Relaxed structures: SbI3Cl8

The amount of Se in SbI3Cl8 was varied, by putting it in place of one I atom (next to 2 I) in cells of 48 and 24 atoms. In each cell the atoms and the lattice relaxed.

SbI3Cl8 (P-1), relaxed in PBE+D3(BJ) (VASP):
{"group": "P-1", "cell": {"a": 7.093, "b": 7.114, "c": 7.687, "alpha": 83.43, "beta": 89.44, "gamma": 81.5}, "sites": [["Cl", "2i", 0.2203, 0.8283, 0.485], ["Cl", "2i", 0.2449, 0.4995, 0.9158], ["Cl", "2i", 0.2888, 0.2785, 0.5653], ["Cl", "2i", 0.4676, 0.1103, 0.1972], ["I", "1a", 0, 0, 0], ["I", "2i", 0.2345, 0.6595, 0.172], ["Sb", "1f", 0.5, 0, 0.5]]}

Se substituting for I (next to 2 I) in SbI3Cl8 (P-1), 8.33% Se, spin-polarized, relaxed in PBE+D3(BJ) (VASP):
48
Lattice="-5.084 -6.4625 -7.6966 6.6105 7.3031 -7.9839 7.5117 -7.4963 8.0101" pbc="T T T"
Cl 3.464 -1.411 -12.12
Cl 0.122 -1.109 -11.377
Cl 2.273 -2.807 -9.282
I 5.681 -1.192 -9.083
Cl -1.974 -4.79 -8.675
Cl 4.078 2.408 -8.685
Cl 5.222 -4.882 -8.476
I 7.781 0.308 -7.783
Cl 4.418 -1.284 -7.059
I -3.347 -5.099 -6.766
I 2.775 2.254 -6.693
Cl 6.824 -7.449 -6.41
I 3.958 -4.992 -6.423
Cl 0.439 -3.261 -6.372
Cl 7.436 -3.535 -6.172
Cl 6.252 3.305 -6.182
Cl 9.806 -2.045 -4.266
Cl 3.896 -8.566 -4.22
Cl 2.779 -1.635 -4.244
Cl 9.454 -5.526 -4.149
Cl 2.548 -5.207 -4.122
Cl 8.452 1.599 -4.098
Sb 0.863 -3.222 -4.038
Sb 8.023 -3.579 -3.867
Sb 6.824 3.471 -3.885
Sb 2.149 -10.123 -3.736
Cl 6.453 -1.529 -3.678
Cl -0.639 -1.119 -3.597
Cl 0.539 -8.242 -3.49
Cl -0.967 -4.811 -3.529
Cl 6.141 -4.988 -3.407
Cl 5.103 1.877 -3.396
Cl 8.451 -3.415 -1.539
I 5.045 -1.691 -1.493
Cl 2.67 -10.047 -1.417
Cl 1.253 -3.392 -1.181
I 6.226 -8.732 -0.984
I 12.777 -1.104 -0.947
Cl 4.479 -5.312 -0.554
Se 1.2 -1.271 -0.222
I 7.04 -0.107 -0.039
I 8.257 -6.994 0.154
Cl 3.67 -1.753 0.598
Cl 4.917 -8.835 1.005
I 3.261 -5.44 1.493
Cl 6.67 -3.767 1.649
Cl 8.83 -5.54 3.713
Cl 5.481 -5.23 4.436

Se substituting for I (next to 2 I) in SbI3Cl8 (P-1), 16.7% Se, spin-polarized, relaxed in PBE+D3(BJ) (VASP):
24
Lattice="-5.8012 -6.617 0.3327 6.3953 -0.8464 7.9504 -2.104 6.2121 7.5587" pbc="T T T"
I -4.465 -5.781 1.294
Cl 0.598 1.083 3.567
Cl -4.889 -1.874 3.741
Sb 0.332 -3.6 4.053
Cl -1.372 -5.257 4.308
Sb -6.722 -3.446 4.329
Cl -1.326 -1.798 4.286
Cl -0.303 3.078 6.305
Cl 0.79 -3.66 6.375
Cl -5.642 0.33 6.644
I -2.772 -2.075 6.69
Cl 2.768 0.808 7.239
I -0.638 -0.615 7.911
Se 5.175 0.241 8.141
Cl -3.865 -2.149 8.81
Cl 3.207 -2.793 8.944
Cl -2.067 2.599 9.261
Cl -0.715 -4.204 9.426
I 1.417 0.843 9.351
Cl 0.05 4.143 11.34
Cl -0.067 0.672 11.461
Cl 3.548 0.781 12.252
Cl -1.902 -2.285 12.58
I 2.504 3.841 14.598
